Relaxed structures: Hf2PdNi3Al2

In Hf2PdNi3Al2, every Pd atom was replaced by Li, Zn, Rh or Pt. Each began in the structure of Hf2PdNi3Al2, and the atoms and the lattice relaxed within its symmetry.

Hf2LiNi3Al2 (P3m1), relaxed in PBEsol (VASP):
{"group": "P3m1", "cell": {"a": 4.113, "c": 7.836}, "sites": [["Al", "1c", "2/3", "1/3", 0.2367], ["Al", "1c", "2/3", "1/3", 0.7185], ["Hf", "1a", 0, 0, 0.0018], ["Hf", "1b", "1/3", "2/3", 0.4842], ["Li", "1b", "1/3", "2/3", 0.8276], ["Ni", "1a", 0, 0, 0.3273], ["Ni", "1a", 0, 0, 0.6618], ["Ni", "1b", "1/3", "2/3", 0.1531]]}

Hf2ZnNi3Al2 (P3m1), relaxed in PBEsol (VASP):
{"group": "P3m1", "cell": {"a": 4.119, "c": 7.883}, "sites": [["Al", "1c", "2/3", "1/3", 0.2426], ["Al", "1c", "2/3", "1/3", 0.7117], ["Hf", "1a", 0, 0, 0.0049], ["Hf", "1b", "1/3", "2/3", 0.4815], ["Ni", "1a", 0, 0, 0.3265], ["Ni", "1a", 0, 0, 0.6624], ["Ni", "1b", "1/3", "2/3", 0.1515], ["Zn", "1b", "1/3", "2/3", 0.8299]]}

Hf2RhNi3Al2 (P3m1), relaxed in PBEsol (VASP):
{"group": "P3m1", "cell": {"a": 4.072, "c": 8.087}, "sites": [["Al", "1c", "2/3", "1/3", 0.2411], ["Al", "1c", "2/3", "1/3", 0.7318], ["Hf", "1a", 0, 0, 0.994], ["Hf", "1b", "1/3", "2/3", 0.4839], ["Ni", "1a", 0, 0, 0.3243], ["Ni", "1a", 0, 0, 0.6447], ["Ni", "1b", "1/3", "2/3", 0.1615], ["Rh", "1b", "1/3", "2/3", 0.8297]]}

Hf2PtNi3Al2 (P3m1), relaxed in PBEsol (VASP):
{"group": "P3m1", "cell": {"a": 4.101, "c": 8.087}, "sites": [["Al", "1c", "2/3", "1/3", 0.2447], ["Al", "1c", "2/3", "1/3", 0.725], ["Hf", "1a", 0, 0, 0.9976], ["Hf", "1b", "1/3", "2/3", 0.4825], ["Ni", "1a", 0, 0, 0.3238], ["Ni", "1a", 0, 0, 0.6464], ["Ni", "1b", "1/3", "2/3", 0.1619], ["Pt", "1b", "1/3", "2/3", 0.8293]]}

Hf2LiNi3Al2 (P3m1), held on the lattice of Hf2PdNi3Al2, relaxed in r2SCAN (VASP):
{"group": "P3m1", "cell": {"a": 4.098, "c": 8.156}, "sites": [["Al", "1c", "2/3", "1/3", 0.2385], ["Al", "1c", "2/3", "1/3", 0.7129], ["Hf", "1a", 0, 0, 0.0077], ["Hf", "1b", "1/3", "2/3", 0.4828], ["Li", "1b", "1/3", "2/3", 0.8256], ["Ni", "1a", 0, 0, 0.3264], ["Ni", "1a", 0, 0, 0.6618], ["Ni", "1b", "1/3", "2/3", 0.1555]]}

Hf2LiNi3Al2 (P3m1), held on the lattice of Hf2PdNi3Al2, relaxed in PBEsol (VASP):
{"group": "P3m1", "cell": {"a": 4.094, "c": 8.078}, "sites": [["Al", "1c", "2/3", "1/3", 0.238], ["Al", "1c", "2/3", "1/3", 0.716], ["Hf", "1a", 0, 0, 0.0056], ["Hf", "1b", "1/3", "2/3", 0.4831], ["Li", "1b", "1/3", "2/3", 0.8265], ["Ni", "1a", 0, 0, 0.3266], ["Ni", "1a", 0, 0, 0.6604], ["Ni", "1b", "1/3", "2/3", 0.155]]}
